Relaxed structures: TiS2

In TiS2, one Ti atom in 8 was replaced by Mo, Sn or Te. All runs used one cell of 24 atoms, in which the atoms and the lattice relaxed.

TiS2 (I41/amd), relaxed in r2SCAN+D3(BJ)+SOC:
{"group": "I4_1/amd", "origin": 2, "cell": {"a": 6.884, "c": 9.69}, "sites": [["S", "16h", 0, 0.0032, 0.2507], ["Ti", "8d", 0, 0, 0.5]]}

Mo substituting for Ti in TiS2 (I41/amd), 1 in 8, relaxed in r2SCAN:
{"group": "P2/m", "cell": {"a": 6.876, "b": 6.96, "c": 9.758, "beta": 90.85}, "sites": [["Mo", "1c", 0, 0, 0.5], ["S", "2m", 0.0009, 0, 0.7478], ["S", "2m", 0.4919, 0, 0.7474], ["S", "2n", 0.0001, 0.5, 0.7505], ["S", "2n", 0.4934, 0.5, 0.7517], ["S", "4o", 0.2487, 0.2463, 0.4997], ["S", "4o", 0.2495, 0.2552, 0.9967], ["Ti", "1b", 0, 0.5, 0], ["Ti", "1e", 0.5, 0.5, 0], ["Ti", "1g", 0.5, 0, 0.5], ["Ti", "4o", 0.2466, 0.251, 0.748]]}

Mo substituting for Ti in TiS2 (I41/amd), 1 in 8, relaxed in r2SCAN+D3(BJ)+SOC:
{"group": "P2/m", "cell": {"a": 6.815, "b": 6.894, "c": 9.667, "beta": 90.84}, "sites": [["Mo", "1c", 0, 0, 0.5], ["S", "2m", 0.0015, 0, 0.2506], ["S", "2m", 0.4948, 0, 0.7488], ["S", "2n", 0.0022, 0.5, 0.2508], ["S", "2n", 0.4961, 0.5, 0.7504], ["S", "4o", 0.249, 0.2492, 0.4985], ["S", "4o", 0.2495, 0.2525, 0.9981], ["Ti", "1b", 0, 0.5, 0], ["Ti", "1e", 0.5, 0.5, 0], ["Ti", "1g", 0.5, 0, 0.5], ["Ti", "4o", 0.2468, 0.2509, 0.748]]}

Sn substituting for Ti in TiS2 (I41/amd), 1 in 8, relaxed in r2SCAN:
{"group": "P2/m", "cell": {"a": 7.072, "b": 6.967, "c": 9.897, "beta": 91.4}, "sites": [["S", "2m", 0.017, 0, 0.7416], ["S", "2m", 0.4982, 0, 0.7531], ["S", "2n", 0.0169, 0.5, 0.7444], ["S", "2n", 0.4989, 0.5, 0.7445], ["S", "4o", 0.2504, 0.2582, 0.5004], ["S", "4o", 0.2613, 0.251, 0.9922], ["Sn", "1a", 0, 0, 0], ["Ti", "1d", 0.5, 0, 0], ["Ti", "1f", 0, 0.5, 0.5], ["Ti", "1h", 0.5, 0.5, 0.5], ["Ti", "4o", 0.2592, 0.2505, 0.7436]]}

Sn substituting for Ti in TiS2 (I41/amd), 1 in 8, relaxed in r2SCAN+D3(BJ)+SOC:
{"group": "P2/m", "cell": {"a": 7.004, "b": 6.904, "c": 9.806, "beta": 91.4}, "sites": [["S", "2m", 0.014, 0, 0.7403], ["S", "2m", 0.4993, 0, 0.248], ["S", "2n", 0.0139, 0.5, 0.7458], ["S", "2n", 0.4985, 0.5, 0.2542], ["S", "4o", 0.2503, 0.2555, 0.4991], ["S", "4o", 0.2613, 0.2539, 0.9936], ["Sn", "1a", 0, 0, 0], ["Ti", "1d", 0.5, 0, 0], ["Ti", "1f", 0, 0.5, 0.5], ["Ti", "1h", 0.5, 0.5, 0.5], ["Ti", "4o", 0.259, 0.2506, 0.7436]]}

Te substituting for Ti in TiS2 (I41/amd), 1 in 8, relaxed in r2SCAN:
{"group": "P2/m", "cell": {"a": 7.139, "b": 6.962, "c": 9.927, "beta": 91.87}, "sites": [["S", "2m", 0.0215, 0, 0.7389], ["S", "2m", 0.498, 0, 0.754], ["S", "2n", 0.0213, 0.5, 0.7436], ["S", "2n", 0.4999, 0.5, 0.7435], ["S", "4o", 0.2504, 0.2593, 0.4997], ["S", "4o", 0.2647, 0.2521, 0.9906], ["Te", "1a", 0, 0, 0], ["Ti", "1d", 0.5, 0, 0], ["Ti", "1f", 0, 0.5, 0.5], ["Ti", "1h", 0.5, 0.5, 0.5], ["Ti", "4o", 0.2618, 0.2504, 0.7424]]}

Te substituting for Ti in TiS2 (I41/amd), 1 in 8, relaxed in r2SCAN+D3(BJ)+SOC:
{"group": "P2/m", "cell": {"a": 7.073, "b": 6.9, "c": 9.834, "beta": 91.84}, "sites": [["S", "2m", 0.0189, 0, 0.7377], ["S", "2m", 0.4993, 0, 0.2472], ["S", "2n", 0.0186, 0.5, 0.7451], ["S", "2n", 0.4974, 0.5, 0.2551], ["S", "4o", 0.2503, 0.2567, 0.4982], ["S", "4o", 0.2644, 0.2547, 0.9919], ["Te", "1a", 0, 0, 0], ["Ti", "1d", 0.5, 0, 0], ["Ti", "1f", 0, 0.5, 0.5], ["Ti", "1h", 0.5, 0.5, 0.5], ["Ti", "4o", 0.2618, 0.2506, 0.7423]]}
